Relaxed structures: MgPrGa

Films of MgPrGa with (10-10) faces were cut to different thicknesses. Each has the bulk's composition, and bare surfaces. The in-plane lattice was held at the bulk's, and all atoms relaxed.

MgPrGa (P-62m), spin-polarized, relaxed in PBEsol:
{"group": "P-62m", "cell": {"a": 7.335, "c": 4.489}, "sites": [["Ga", "1a", 0, 0, 0], ["Ga", "2d", "1/3", "2/3", 0.5], ["Mg", "3g", 0, 0.2424, 0.5], ["Pr", "3f", 0, 0.5749, 0]]}

MgPrGa (P-62m), spin-polarized, relaxed in r2SCAN:
{"group": "P-62m", "cell": {"a": 7.486, "c": 4.562}, "sites": [["Ga", "1a", 0, 0, 0], ["Ga", "2d", "1/3", "2/3", 0.5], ["Mg", "3g", 0, 0.241, 0.5], ["Pr", "3f", 0, 0.5745, 0]]}

The (10-10) surface of MgPrGa (P-62m), 6.4 Å film, spin-polarized, relaxed in PBEsol:
9
Lattice="7.3348 0 0 0 4.4895 0 0 0 18.4008" pbc="T T F"
Pr 1.988 0 6.649
Ga 0.021 2.245 7.248
Mg 4.635 2.245 7.615
Ga 3.642 0 9.2
Pr 6.754 0 9.2
Mg 1.99 2.245 9.2
Mg 4.635 2.245 10.785
Ga 0.021 2.245 11.153
Pr 1.988 0 11.752
